Ta3Mo5 (Fmmm)

Ta3Mo5 was derived from W3Mo5 (Fmmm; itself made from Mo by substitution) by replacing W by Ta.

How was it computed?
Structure relaxed by r2SCAN in a DFT program. Relaxed separately: the hybrid HSE06 and PBEsol.

Computing times, on virtual CPUs of a shared AMD EPYC server
Method | k-points | One run
r2SCAN | 9×9×9 | 87 s on 1 CPU
PBEsol | 9×9×9 | 56 s on 1 CPU
r2SCAN+SOC | 9×9×9 | 1.7 min on 8 CPUs
HSEsol | 7×7×7 | 30 s on 8 CPUs
HSE06 | 7×7×7 | 35 s on 8 CPUs
One run is the wall time to compute the 8-atom cell from scratch, at fixed geometry with those k-points, plus any analysis of its bands, orbitals and charges, which differs between methods.

The resistivity is only the part that phonons cause in a perfect, ordered crystal, by the Boltzmann equation with harmonic phonons and no thermal expansion. In tests, half of 74 compounds measured 1.1 to 2 times r2SCAN's value, or 1.2 to 2.1 times PBEsol's, in part from their defects. A quarter measured more, carbides often several times as much, and a few about a third less than was computed. Spin-orbit coupling is left out, and can matter with Ta: in tests with Ta, W, Re, Ir and Pt, leaving it out put the resistivity 4 to 36% low. The mean over directions is the inverse of the mean conductivity, and is near a polycrystal's value. HSE06 tends to make a metal's bands too wide and its moments too large, so a GGA is often nearer to measurement.

Where are the atoms?
Orthorhombic, Fmmm (No. 69), with a = 6.405 Å, b = 8.953 Å, c = 9.147 Å
Mo 8c (0, 1/4, 1/4), 8e (1/4, 1/4, 0), 4a (0, 0, 0)
Ta 8d (1/4, 0, 1/4), 4b (0, 0, 1/2)

What is known of its stability?
At 0 K, r2SCAN finds no imaginary vibration in a supercell of 64 atoms.

What does the calculation predict?
Method | Formation energy (eV/atom) | Volume per atom (Å³) | Resistivity from phonons at 300 K (mean over directions), in μΩ cm | Bulk modulus (GPa)
r2SCAN | −0.114 | 16.39 | 5.59 | n/a
HSE06 | −0.118 | 16.22 | n/a | n/a
PBEsol | −0.112 | 16.07 | 5.06 | 255

It has no band gap in r2SCAN, and the states at the Fermi level are mainly Mo d and Ta d. It has none in HSEsol or HSE06 either. The machine-learned potential PET-MAD-S 1.6 disagrees on the bulk modulus, giving 174 GPa.